Crystal record: Ca2La2Zn (Cmcm)

This crystal was derived from Sr4Zn (I4/mmm) by replacing Sr by Ca, then replacing 50% of the Ca by La in an ordered pattern.

The geometry is from r2SCAN (500 eV cutoff) under symmetry constraints. Values from the hybrid HSE06, PBEsol and the machine-learned potential SevenNet-0 follow a separate relaxation.

Computing times, on virtual CPUs of a shared AMD EPYC server
Method | k-points | One run
r2SCAN | 6×6×6 | 2.8 min on 1 CPU
PBEsol | 6×6×6 | 83 s on 1 CPU
r2SCAN+SOC | 6×6×6 | 1.7 min on 4 CPUs
HSE06 | 6×6×6 | 98 s on 12 CPUs
SevenNet-0 | n/a | under 1 s on 1 CPU
One run is the wall time to compute the 10-atom cell from scratch, at fixed geometry with those k-points, plus any analysis of its bands, orbitals and charges, which differs between methods.

HSE06 tends to make a metal's bands too wide and its moments too large, so a GGA is often nearer to measurement. The density of states is a broadened average over interpolated bands, and can be 20% or more from the value at the Fermi level itself.

{"space_group": "Cmcm (No. 63)", "abc_angstrom": [5.416, 23.965, 5.243], "angles": [90, 90, 90], "sites": [["Zn", "4c", 0, 0.7493, 0.25], ["La", "4c", 0, 0.0429, 0.75], ["Ca", "4c", 0, 0.5593, 0.25], ["Ca", "4c", 0, 0.1718, 0.25], ["La", "4c", 0, 0.3185, 0.25]]}

Property | r2SCAN | HSE06 | PBEsol | SevenNet-0
Formation energy (eV/atom) | −0.067 | −0.062 | −0.034 | −0.073
Volume per atom (Å³) | 34.02 | 34.82 | 31.89 | 34.00
Bulk modulus (GPa) | n/a | n/a | n/a | 25
Density of states within 0.4 eV of E_F (states/eV per atom) | 1.07 | 0.92 | 1.21 | n/a

It has no band gap in r2SCAN. It has none in HSE06 either.

At 0 K, r2SCAN finds no imaginary vibration at the zone centre. Its r2SCAN energy of mixing from Ca4Zn and La4Zn in the I4/mmm structure is +45 meV/atom.